Relaxed structures: Zr3IrRhNiAl3

One point defect at a time was put into Zr3IrRhNiAl3: Al vacancy; Zr-on-Al antisite; Al-on-Zr antisite. The perfect cell has 27 atoms. Its lattice was held, and the atoms relaxed.

Zr3IrRhNiAl3 (P3), relaxed in r2SCAN:
{"group": "P3", "cell": {"a": 7.052, "c": 3.506}, "sites": [["Al", "3d", 0.244, 0.244, 0.5], ["Ir", "1c", "2/3", "1/3", 0.4997], ["Ni", "1a", 0, 0, 0.9997], ["Rh", "1b", "1/3", "2/3", 0.4998], ["Zr", "3d", 0.4062, 0.0003, 0.0002]]}

Zr3IrRhNiAl3 (P3), relaxed in PBEsol:
{"group": "P3", "cell": {"a": 7.017, "c": 3.479}, "sites": [["Al", "3d", 0.0003, 0.2464, 0.5], ["Ir", "1c", "2/3", "1/3", 0.5002], ["Ni", "1a", 0, 0, 0.0003], ["Rh", "1b", "1/3", "2/3", 0.5001], ["Zr", "3d", 0.4047, 0.4045, 0.9998]]}

A neutral Al vacancy in Zr3IrRhNiAl3 (P3), 27-atom cell, relaxed in r2SCAN:
26
Lattice="3.5261 -6.1075 -3.506 -7.0523 0 -3.506 3.5261 6.1075 -3.506" pbc="T T T"
Ni 0.094 -0.001 -10.332
Al -0.935 -1.539 -8.776
Al -0.928 1.533 -8.766
Ni 0.089 -0.005 -7.195
Zr 1.446 -2.483 -7.062
Zr 1.461 2.482 -7.06
Zr -2.069 -3.673 -6.964
Zr -2.917 -0.008 -7.042
Zr 4.109 0.017 -6.995
Zr -2.086 3.66 -6.979
Al -0.85 1.431 -5.358
Ir 0.102 -3.993 -5.27
Rh -3.524 -2.019 -5.256
Al -0.847 -1.431 -5.347
Al 1.667 0.002 -5.309
Ir -3.531 2.013 -5.274
Rh 0.078 3.999 -5.274
Rh 3.478 -2.068 -5.245
Ir 3.488 2.065 -5.231
Zr 1.385 -2.437 -3.487
Zr -2.831 0.015 -3.51
Ni -0.016 0.003 -3.508
Zr 1.377 2.439 -3.5
Al -0.84 -1.431 -1.655
Al 1.689 0.003 -1.701
Al -0.825 1.427 -1.652

A neutral Al vacancy in Zr3IrRhNiAl3 (P3), 27-atom cell, relaxed in PBEsol:
26
Lattice="3.5085 -6.077 -3.4793 -7.0171 0 -3.4793 3.5085 6.077 -3.4793" pbc="T T T"
Ni 0.101 0 -10.251
Al -0.934 -1.545 -8.711
Al -0.924 1.541 -8.698
Ni 0.103 -0.006 -7.144
Zr 1.441 -2.463 -7.009
Zr -2.884 -0.011 -6.99
Zr 1.456 2.462 -7.005
Zr -2.06 -3.666 -6.912
Zr 4.087 0.018 -6.945
Zr -2.071 3.66 -6.921
Al -0.851 -1.438 -5.306
Al 1.678 -0.001 -5.257
Al -0.85 1.438 -5.317
Ir 0.088 -3.981 -5.234
Rh 3.462 -2.058 -5.2
Rh -3.508 -2.008 -5.221
Ir -3.513 2.003 -5.241
Ir 3.472 2.056 -5.181
Rh 0.068 3.987 -5.233
Al 2.678 -4.643 -5.119
Al 2.663 4.641 -5.119
Zr 1.37 -2.425 -3.462
Zr -2.819 0.013 -3.481
Ni -0.021 0.001 -3.481
Zr 1.361 2.424 -3.474
Al 1.698 0.001 -1.701

A neutral Zr-on-Al antisite in Zr3IrRhNiAl3 (P3), 27-atom cell, relaxed in r2SCAN:
27
Lattice="3.5261 -6.1075 -3.506 -7.0523 0 -3.506 3.5261 6.1075 -3.506" pbc="T T T"
Al -0.877 1.483 -8.755
Al -0.879 -1.492 -8.725
Zr 1.719 -0.026 -8.747
Zr -2.211 3.516 -7.056
Zr -2.182 -3.533 -7.029
Zr -2.926 0.023 -6.986
Zr 4.331 -0.014 -7.007
Zr 1.355 2.527 -6.977
Zr 1.382 -2.533 -6.946
Ni -0.093 0.002 -6.925
Al 1.785 0.007 -5.379
Ir 3.539 2.052 -5.387
Rh 3.545 -2.048 -5.348
Rh -0.009 4.068 -5.26
Ir -0.01 -4.083 -5.233
Rh -3.558 -2.016 -5.175
Al -0.872 -1.522 -5.203
Al -5.311 0.005 -5.159
Al -0.876 1.532 -5.209
Ir -3.552 2.031 -5.166
Zr 1.502 -2.419 -3.523
Zr -2.745 0.011 -3.539
Ni 0.109 0.015 -3.547
Zr 1.503 2.439 -3.522
Al -0.843 -1.501 -1.845
Al -0.832 1.499 -1.807
Ni -0.046 -0.024 -0.044

A neutral Zr-on-Al antisite in Zr3IrRhNiAl3 (P3), 27-atom cell, relaxed in PBEsol:
27
Lattice="3.5085 -6.077 -3.4793 -7.0171 0 -3.4793 3.5085 6.077 -3.4793" pbc="T T T"
Al -0.877 -1.495 -8.665
Zr 1.715 -0.024 -8.692
Al -0.873 1.488 -8.696
Zr -2.174 -3.521 -6.975
Zr 4.309 -0.016 -6.957
Zr -2.204 3.506 -7
Zr 1.364 -2.502 -6.896
Zr -2.896 0.023 -6.935
Ni -0.09 0.003 -6.876
Zr 1.338 2.497 -6.924
Rh 3.529 -2.034 -5.31
Al 1.786 0.005 -5.33
Ir 3.523 2.037 -5.348
Ir -0.006 -4.059 -5.187
Al -0.878 -1.523 -5.159
Al -0.877 1.534 -5.164
Rh -0.006 4.047 -5.215
Rh -3.536 -2.006 -5.134
Al -5.266 0.003 -5.12
Ir -3.531 2.019 -5.126
Zr 1.494 -2.398 -3.496
Zr -2.726 0.01 -3.506
Ni 0.106 0.013 -3.508
Zr 1.496 2.417 -3.496
Al -0.852 -1.513 -1.829
Al -0.838 1.512 -1.793
Ni -0.047 -0.024 -0.055

A neutral Al-on-Zr antisite in Zr3IrRhNiAl3 (P3), 27-atom cell, relaxed in r2SCAN:
27
Lattice="3.5261 -6.1075 -3.506 -7.0523 0 -3.506 3.5261 6.1075 -3.506" pbc="T T T"
Ni 0.005 -0.03 -10.405
Al -0.9 1.546 -8.761
Al -0.905 -1.531 -8.673
Al 1.772 0.013 -8.696
Ni -0.051 0.092 -7.068
Zr -2.162 -3.643 -7.006
Al 1.372 -2.387 -7.016
Zr 4.24 0.024 -7.023
Zr -2.937 0.081 -7.011
Zr 1.423 2.558 -7.032
Zr -2.094 3.574 -6.914
Ir 0.037 -4.047 -5.375
Rh 3.467 -2.062 -5.404
Al -0.845 -1.49 -5.38
Al 1.726 -0.002 -5.394
Rh -3.559 -2.033 -5.3
Ir 3.542 2.063 -5.335
Al -5.348 -0.023 -5.192
Al -0.864 1.495 -5.148
Ir -3.505 2.044 -5.07
Rh -0.026 4.049 -5.09
Zr 1.445 -2.467 -3.597
Ni 0.078 -0.085 -3.56
Zr -2.833 -0.108 -3.489
Zr 1.527 2.409 -3.49
Al -0.84 1.452 -1.866
Al -0.817 -1.492 -1.718

A neutral Al-on-Zr antisite in Zr3IrRhNiAl3 (P3), 27-atom cell, relaxed in PBEsol:
27
Lattice="3.5085 -6.077 -3.4793 -7.0171 0 -3.4793 3.5085 6.077 -3.4793" pbc="T T T"
Ni 0.002 -0.026 -10.342
Al -0.896 1.543 -8.691
Al -0.911 -1.526 -8.611
Al 1.77 0.015 -8.634
Zr -2.162 -3.634 -6.956
Al 1.37 -2.372 -6.961
Zr 4.233 0.029 -6.973
Zr -2.91 0.082 -6.955
Ni -0.048 0.085 -6.996
Zr 1.407 2.535 -6.976
Zr -2.089 3.564 -6.863
Rh 3.457 -2.048 -5.365
Ir 0.031 -4.029 -5.335
Rh -3.543 -2.025 -5.259
Al -0.861 -1.499 -5.331
Al 1.741 0.001 -5.343
Ir 3.527 2.053 -5.296
Al -5.304 -0.025 -5.158
Al -0.865 1.503 -5.107
Rh -0.023 4.032 -5.05
Ir -3.49 2.033 -5.029
Zr 1.437 -2.451 -3.572
Zr -2.817 -0.112 -3.461
Ni 0.074 -0.083 -3.535
Zr 1.523 2.391 -3.462
Al -0.844 1.462 -1.857
Al -0.826 -1.499 -1.71
